Relaxed structures: TiTaSiGe

Films of TiTaSiGe with (010) faces were cut to different thicknesses. Each has the bulk's composition, and bare surfaces. Indices refer to the conventional cell of the ordered crystal (Cm). The in-plane lattice was held at the bulk's, and all atoms relaxed.

TiTaSiGe (Cm), relaxed in PBE (Quantum ESPRESSO):
{"group": "Cm", "cell": {"a": 8.953, "b": 3.547, "c": 4.718, "beta": 120.96}, "sites": [["Ge", "2a", 0.2454, 0.5, 0.1835], ["Si", "2a", 0.2542, 0, 0.6455], ["Ta", "2a", 0.0142, 0.5, 0.4949], ["Ti", "2a", 0.4862, 0.5, 0.9731]]}

The (010) surface of TiTaSiGe (Cm), 5.3 Å film, relaxed in PBE (Quantum ESPRESSO):
12
Lattice="7.6782 -0.0046 0 -0.0647 4.7173 0 0 0 16.5553" pbc="T T F"
Ge 5.75 4.713 6.269
Si 1.855 3.722 6.36
Ti 4.11 2.475 6.624
Ta 7.316 2.503 6.805
Ti 0.305 0.003 8.278
Si 5.618 1.367 8.278
Ge 1.968 2.056 8.278
Ta 3.476 4.585 8.278
Ta 7.316 2.503 9.751
Ti 4.11 2.475 9.931
Si 1.855 3.722 10.196
Ge 5.75 4.713 10.286

The (010) surface of TiTaSiGe (Cm), 7.1 Å film, relaxed in PBE (Quantum ESPRESSO):
16
Lattice="7.6782 -0.0046 0 -0.0647 4.7173 0 0 0 18.333" pbc="T T F"
Ge 5.758 4.698 6.338
Si 1.863 3.785 6.379
Ti 4.135 2.421 6.607
Ta 7.314 2.453 6.659
Ge 1.903 2.058 8.216
Si 5.695 1.614 8.346
Ti 0.113 4.69 8.278
Ta 3.571 4.652 8.261
Si 1.824 3.975 9.987
Ti 3.984 2.329 10.055
Ta 7.443 2.291 10.072
Ge 5.709 4.414 10.117
Ti 0.328 0.064 11.726
Ta 3.508 0.097 11.674
Si 5.734 1.424 11.954
Ge 1.951 2.342 11.995
